Relaxed structures: Si6CGe5

In Si6CGe5, one Si atom in 18 (site 6 of 6) was replaced by Al or V. All runs used one cell of 36 atoms, in which the atoms and the lattice relaxed.

Si6CGe5 (P3m1), relaxed in PBEsol (Quantum ESPRESSO):
{"group": "P3m1", "cell": {"a": 3.793, "c": 18.652}, "sites": [["C", "1a", 0, 0, 0.3787], ["Ge", "1a", 0, 0, 0.8751], ["Ge", "1b", "1/3", "2/3", 0.0489], ["Ge", "1b", "1/3", "2/3", 0.5277], ["Ge", "1c", "2/3", "1/3", 0.2226], ["Ge", "1c", "2/3", "1/3", 0.7013], ["Si", "1a", 0, 0, 0.0032], ["Si", "1a", 0, 0, 0.4804], ["Si", "1b", "1/3", "2/3", 0.1771], ["Si", "1b", "1/3", "2/3", 0.6552], ["Si", "1c", "2/3", "1/3", 0.3505], ["Si", "1c", "2/3", "1/3", 0.8293]]}

Si6CGe5 (P3m1), relaxed in r2SCAN (VASP):
{"group": "P3m1", "cell": {"a": 3.81, "c": 18.688}, "sites": [["C", "1a", 0, 0, 0.3795], ["Ge", "1a", 0, 0, 0.8749], ["Ge", "1b", "1/3", "2/3", 0.0485], ["Ge", "1b", "1/3", "2/3", 0.5279], ["Ge", "1c", "2/3", "1/3", 0.222], ["Ge", "1c", "2/3", "1/3", 0.7013], ["Si", "1a", 0, 0, 0.0032], ["Si", "1a", 0, 0, 0.481], ["Si", "1b", "1/3", "2/3", 0.1768], ["Si", "1b", "1/3", "2/3", 0.6557], ["Si", "1c", "2/3", "1/3", 0.3498], ["Si", "1c", "2/3", "1/3", 0.8295]]}

Al substituting for Si (site 6 of 6) in Si6CGe5 (P3m1), 1 in 18, relaxed in PBEsol (Quantum ESPRESSO):
{"group": "P31m", "cell": {"a": 6.558, "c": 18.793}, "sites": [["Al", "1a", 0, 0, 0.173], ["C", "3c", 0, 0.6687, 0.6217], ["Ge", "1a", 0, 0, 0.3019], ["Ge", "1a", 0, 0, 0.7765], ["Ge", "2b", "1/3", "2/3", 0.298], ["Ge", "2b", "1/3", "2/3", 0.7772], ["Ge", "3c", 0, 0.3312, 0.9496], ["Ge", "3c", 0, 0.3352, 0.4729], ["Ge", "3c", 0, 0.6622, 0.1224], ["Si", "1a", 0, 0, 0.6501], ["Si", "2b", "1/3", "2/3", 0.17], ["Si", "2b", "1/3", "2/3", 0.6503], ["Si", "3c", 0, 0.3324, 0.8225], ["Si", "3c", 0, 0.334, 0.3463], ["Si", "3c", 0, 0.6636, 0.9962], ["Si", "3c", 0, 0.6676, 0.5208]]}

V substituting for Si (site 6 of 6) in Si6CGe5 (P3m1), 1 in 18, spin-polarized, relaxed in PBEsol (Quantum ESPRESSO):
{"group": "P31m", "cell": {"a": 6.544, "c": 18.846}, "sites": [["C", "3c", 0, 0.6694, 0.6219], ["Ge", "1a", 0, 0, 0.3052], ["Ge", "1a", 0, 0, 0.7763], ["Ge", "2b", "1/3", "2/3", 0.2984], ["Ge", "2b", "1/3", "2/3", 0.7767], ["Ge", "3c", 0, 0.3313, 0.9488], ["Ge", "3c", 0, 0.336, 0.4734], ["Ge", "3c", 0, 0.6715, 0.121], ["Si", "1a", 0, 0, 0.6502], ["Si", "2b", "1/3", "2/3", 0.1701], ["Si", "2b", "1/3", "2/3", 0.6501], ["Si", "3c", 0, 0.3327, 0.8221], ["Si", "3c", 0, 0.3365, 0.3472], ["Si", "3c", 0, 0.6639, 0.9946], ["Si", "3c", 0, 0.6683, 0.5213], ["V", "1a", 0, 0, 0.1765]]}

V substituting for Si (site 6 of 6) in Si6CGe5 (P3m1), 1 in 18, spin-polarized, relaxed in r2SCAN (VASP):
{"group": "P31m", "cell": {"a": 6.583, "c": 18.882}, "sites": [["C", "3c", 0, 0.6694, 0.6211], ["Ge", "1a", 0, 0, 0.3044], ["Ge", "1a", 0, 0, 0.777], ["Ge", "2b", "1/3", "2/3", 0.2984], ["Ge", "2b", "1/3", "2/3", 0.7776], ["Ge", "3c", 0, 0.3312, 0.9494], ["Ge", "3c", 0, 0.336, 0.4731], ["Ge", "3c", 0, 0.6647, 0.1214], ["Si", "1a", 0, 0, 0.651], ["Si", "2b", "1/3", "2/3", 0.1698], ["Si", "2b", "1/3", "2/3", 0.6511], ["Si", "3c", 0, 0.3324, 0.8225], ["Si", "3c", 0, 0.3352, 0.3467], ["Si", "3c", 0, 0.6635, 0.9951], ["Si", "3c", 0, 0.668, 0.5206], ["V", "1a", 0, 0, 0.1743]]}
